Computed properties of In4Pb3GeTe4 (Cm)

This crystal was derived from InGeTe (R-3m) by replacing 75% of the Ge by Pb in an ordered pattern.

How was it computed?
Structure relaxed by r2SCAN+rVV10 in a DFT program. Relaxed separately: rVV10.

Computing times, on virtual CPUs of a shared AMD EPYC server
Method | k-points | One run
r2SCAN+rVV10 | 7×5×7 | 2.1 min on 4 CPUs
rVV10 | 7×5×7 | 3.2 min on 2 CPUs
HSE06 | 7×5×7 | 1.9 min on 16 CPUs
One run is the wall time to compute the 12-atom cell from scratch, at fixed geometry with those k-points, plus any analysis of its bands, orbitals and charges, which differs between methods.

The density of states is a broadened average over interpolated bands, and can be 20% or more from the value at the Fermi level itself.

Where are the atoms?
The crystal is monoclinic (Cm). Its primitive cell in POSCAR format:
In4Pb3GeTe4
1.0
2.2229 -3.8501 0
6.7127 3.8756 0.0174
0.0176 -2.5566 12.5487
Ge Pb In Te
1 3 4 4
Direct
0.7283 0.0893 0.5435
0.2259 0.5922 0.5482
0.2681 0.9251 0.4637
0.7707 0.3918 0.4587
0.6232 0.1258 0.7537
0.1132 0.6296 0.7736
0.3826 0.8799 0.2349
0.8844 0.3656 0.2312
0.932 0.6894 0.136
0.4379 0.1885 0.1242
0.0687 0.3021 0.8625
0.5651 0.8207 0.8698

What does the calculation predict?
Formation energy (eV/atom): r2SCAN+rVV10 gives −0.174, rVV10 gives −0.066
Volume per atom (Å³): r2SCAN+rVV10 gives 36.04, rVV10 gives 37.93
Density of states within 0.4 eV of E_F (states/eV per atom): r2SCAN+rVV10 gives 0.11, rVV10 gives 0.21

It has no band gap in r2SCAN+rVV10. It has none in HSE06 either.

What is known of its stability?
At 0 K, r2SCAN+rVV10 finds a vibration that is very soft or unstable.